Relaxed structures: BiP

The crystal structure of BiP at 0.5 GPa was changed from C2/m to P21/m, R3m, R-3m or Pnma. The composition was held, and the atoms and the lattice relaxed at 0.5 GPa within each structure's symmetry.

BiP (C2/m), at 0.5 GPa, relaxed in PBEsol (VASP):
{"group": "C2/m", "cell": {"a": 11.233, "b": 3.221, "c": 6.393, "beta": 109.85}, "sites": [["Bi", "4i", 0.021, 0, 0.7614], ["P", "4i", 0.2335, 0, 0.3757]]}

BiP (C2/m), at 0.5 GPa, relaxed in r2SCAN (GPAW):
{"group": "C2/m", "cell": {"a": 11.818, "b": 3.261, "c": 6.475, "beta": 109.75}, "sites": [["Bi", "4i", 0.009, 0, 0.7487], ["P", "4i", 0.2318, 0, 0.3772]]}

BiP (P21/m), at 0.5 GPa, relaxed in PBEsol (VASP):
{"group": "P2_1/m", "cell": {"a": 5.6, "b": 3.262, "c": 5.713, "beta": 112.4}, "sites": [["Bi", "2e", 0.1116, 0.25, 0.2799], ["P", "2e", 0.4416, 0.75, 0.8577]]}

BiP (P21/m), at 0.5 GPa, relaxed in BEEF-vdW (VASP):
{"group": "P2_1/m", "cell": {"a": 5.777, "b": 3.329, "c": 6.204, "beta": 109.89}, "sites": [["Bi", "2e", 0.0528, 0.25, 0.2643], ["P", "2e", 0.4571, 0.75, 0.8732]]}

BiP (P21/m), at 0.5 GPa, relaxed in r2SCAN (GPAW):
{"group": "P2_1/m", "cell": {"a": 5.639, "b": 3.293, "c": 6.147, "beta": 107.9}, "sites": [["Bi", "2e", 0.0545, 0.25, 0.2629], ["P", "2e", 0.4606, 0.75, 0.8739]]}

BiP (R3m), at 0.5 GPa, relaxed in PBEsol (VASP):
{"group": "R3m", "cell": {"a": 4.058, "c": 10.33}, "sites": [["Bi", "3a", 0, 0, 0.9954], ["P", "3a", 0, 0, 0.467]]}

BiP (R3m), at 0.5 GPa, relaxed in BEEF-vdW (VASP):
{"group": "R3m", "cell": {"a": 4.117, "c": 10.97}, "sites": [["Bi", "3a", 0, 0, 0.9993], ["P", "3a", 0, 0, 0.5383]]}

BiP (R3m), at 0.5 GPa, relaxed in r2SCAN (GPAW):
{"group": "R3m", "cell": {"a": 4.077, "c": 10.741}, "sites": [["Bi", "3a", 0, 0, 0.0003], ["P", "3a", 0, 0, 0.5373]]}

BiP (R-3m), at 0.5 GPa, relaxed in PBEsol (VASP):
{"group": "R-3m", "cell": {"a": 3.964, "c": 21.968}, "sites": [["Bi", "6c", 0, 0, 0.1017], ["P", "6c", 0, 0, 0.3695]]}

BiP (R-3m), at 0.5 GPa, relaxed in BEEF-vdW (VASP):
{"group": "R-3m", "cell": {"a": 4.041, "c": 23.839}, "sites": [["Bi", "6c", 0, 0, 0.1001], ["P", "6c", 0, 0, 0.3744]]}

BiP (R-3m), at 0.5 GPa, relaxed in r2SCAN (GPAW):
{"group": "R-3m", "cell": {"a": 3.984, "c": 23.487}, "sites": [["Bi", "6c", 0, 0, 0.099], ["P", "6c", 0, 0, 0.3725]]}

BiP (Pnma), at 0.5 GPa, relaxed in PBEsol (VASP):
{"group": "Pnma", "cell": {"a": 8.146, "b": 4.075, "c": 5.755}, "sites": [["Bi", "4c", 0.1251, 0.25, 0.2499], ["P", "4c", 0.125, 0.25, 0.75]]}

BiP (Pnma), at 0.5 GPa, relaxed in r2SCAN (GPAW):
{"group": "Pnma", "cell": {"a": 8.216, "b": 4.11, "c": 5.802}, "sites": [["Bi", "4c", 0.126, 0.25, 0.2498], ["P", "4c", 0.1251, 0.25, 0.7501]]}
